Relaxed structures: HgScAu

The crystal structure of HgScAu was changed from P-62m to Pnma or P63/mmc. The composition was held, and the atoms and the lattice relaxed within each structure's symmetry.

HgScAu (P-62m), relaxed in r2SCAN (our DFT code):
{"group": "P-62m", "cell": {"a": 7.766, "c": 3.46}, "sites": [["Au", "1a", 0, 0, 0], ["Au", "2d", "1/3", "2/3", 0.5], ["Hg", "3g", 0, 0.7157, 0.5], ["Sc", "3f", 0, 0.3909, 0]]}

HgScAu (P-62m), relaxed in PBEsol (our DFT code):
{"group": "P-62m", "cell": {"a": 7.721, "c": 3.405}, "sites": [["Au", "1a", 0, 0, 0], ["Au", "2d", "1/3", "2/3", 0.5], ["Hg", "3g", 0, 0.7151, 0.5], ["Sc", "3f", 0, 0.39, 0]]}

HgScAu (P-62m), relaxed in SG4 (VASP):
{"group": "P-62m", "cell": {"a": 7.744, "c": 3.391}, "sites": [["Au", "1a", 0, 0, 0], ["Au", "2d", "1/3", "2/3", 0.5], ["Hg", "3g", 0, 0.7144, 0.5], ["Sc", "3f", 0, 0.3887, 0]]}

HgScAu (P-62m), relaxed in HSE06 (our DFT code):
{"group": "P-62m", "cell": {"a": 7.795, "c": 3.447}, "sites": [["Au", "1a", 0, 0, 0], ["Au", "2d", "1/3", "2/3", 0.5], ["Hg", "3g", 0, 0.7149, 0.5], ["Sc", "3f", 0, 0.3898, 0]]}

HgScAu (P-62m), relaxed in HISS (our DFT code):
{"group": "P-62m", "cell": {"a": 7.793, "c": 3.435}, "sites": [["Au", "1a", 0, 0, 0], ["Au", "2d", "1/3", "2/3", 0.5], ["Hg", "3g", 0, 0.7138, 0.5], ["Sc", "3f", 0, 0.3881, 0]]}

HgScAu (Cmcm), relaxed in PBEsol (our DFT code):
{"group": "Cmcm", "cell": {"a": 4.784, "b": 8.286, "c": 5.824}, "sites": [["Au", "4c", 0, 0.3338, 0.75], ["Hg", "4a", 0, 0, 0], ["Sc", "4c", 0, 0.3331, 0.25]]}

HgScAu (Cmcm), relaxed in SG4 (VASP):
{"group": "Cmcm", "cell": {"a": 4.783, "b": 8.302, "c": 5.826}, "sites": [["Au", "4c", 0, 0.3338, 0.25], ["Hg", "4a", 0, 0, 0], ["Sc", "4c", 0, 0.3331, 0.75]]}

HgScAu (Cmcm), relaxed in HSE06 (our DFT code):
{"group": "Cmcm", "cell": {"a": 4.833, "b": 8.392, "c": 5.887}, "sites": [["Au", "4c", 0, 0.3339, 0.25], ["Hg", "4a", 0, 0, 0], ["Sc", "4c", 0, 0.333, 0.75]]}

HgScAu (Cmcm), relaxed in HISS (our DFT code):
{"group": "Cmcm", "cell": {"a": 4.827, "b": 8.383, "c": 5.878}, "sites": [["Au", "4c", 0, 0.334, 0.25], ["Hg", "4a", 0, 0, 0], ["Sc", "4c", 0, 0.333, 0.75]]}

HgScAu (P63/mmc), relaxed in r2SCAN (our DFT code):
{"group": "P6_3/mmc", "cell": {"a": 4.823, "c": 5.899}, "sites": [["Au", "2d", "1/3", "2/3", 0.75], ["Hg", "2a", 0, 0, 0], ["Sc", "2c", "1/3", "2/3", 0.25]]}

HgScAu (P63/mmc), relaxed in PBEsol (our DFT code):
{"group": "P6_3/mmc", "cell": {"a": 4.78, "c": 5.84}, "sites": [["Au", "2d", "1/3", "2/3", 0.75], ["Hg", "2a", 0, 0, 0], ["Sc", "2c", "1/3", "2/3", 0.25]]}

HgScAu (P63/mmc), relaxed in SG4 (VASP):
{"group": "P6_3/mmc", "cell": {"a": 4.783, "c": 5.842}, "sites": [["Au", "2d", "1/3", "2/3", 0.75], ["Hg", "2a", 0, 0, 0], ["Sc", "2c", "1/3", "2/3", 0.25]]}

HgScAu (P63/mmc), relaxed in HSE06 (our DFT code):
{"group": "P6_3/mmc", "cell": {"a": 4.835, "c": 5.9}, "sites": [["Au", "2d", "1/3", "2/3", 0.75], ["Hg", "2a", 0, 0, 0], ["Sc", "2c", "1/3", "2/3", 0.25]]}
